Relaxed structures: Ga5AlP6

The amount of Sn in Ga5AlP6 was varied, by putting it in place of one Ga atom (site 1 of 5) in cells of 48 and 12 atoms. In each cell the atoms and the lattice relaxed.

Sn substituting for Ga (site 1 of 5) in Ga5AlP6 (P3m1), 5% Sn, relaxed in PBE (VASP):
{"group": "P3m1", "cell": {"a": 7.808, "c": 19.213}, "sites": [["Al", "1a", 0, 0, 0.4999], ["Al", "3d", 0.5002, 0.0003, 0.4993], ["Ga", "1a", 0, 0, 0.167], ["Ga", "1c", "2/3", "1/3", 0.0013], ["Ga", "1c", "2/3", "1/3", 0.3338], ["Ga", "1c", "2/3", "1/3", 0.6648], ["Ga", "3d", 0.1664, 0.3328, 0.3337], ["Ga", "3d", 0.168, 0.336, 0.0032], ["Ga", "3d", 0.169, 0.338, 0.6645], ["Ga", "3d", 0.5002, 0.0005, 0.1681], ["Ga", "3d", 0.5023, 0.0046, 0.8319], ["P", "1a", 0, 0, 0.0414], ["P", "1a", 0, 0, 0.3757], ["P", "1a", 0, 0, 0.7019], ["P", "1c", "2/3", "1/3", 0.2092], ["P", "1c", "2/3", "1/3", 0.5406], ["P", "1c", "2/3", "1/3", 0.8761], ["P", "3d", 0.1664, 0.3329, 0.2087], ["P", "3d", 0.1671, 0.3342, 0.5403], ["P", "3d", 0.1764, 0.3528, 0.8782], ["P", "3d", 0.5001, 0.0001, 0.3752], ["P", "3d", 0.5007, 0.0014, 0.7076], ["P", "3d", 0.5007, 0.0014, 0.0432], ["Sn", "1a", 0, 0, 0.8344]]}

Sn substituting for Ga (site 1 of 5) in Ga5AlP6 (P3m1), 20% Sn, spin-polarized, relaxed in PBE (VASP):
12
Lattice="3.3868 1.9554 0 -3.3868 1.9554 0 0 0 20.0492" pbc="T T T"
Ga -1.129 1.955 0.313
P 0 0 1.077
Ga 0 0 3.483
P -1.129 1.955 4.27
Ga -1.129 1.955 6.68
P 0 0 7.478
Al 0 0 9.871
P -1.129 1.955 10.637
Ga -1.129 1.955 13.034
P 0 0 13.823
Sn 0 0 16.683
P -1.129 1.955 17.95
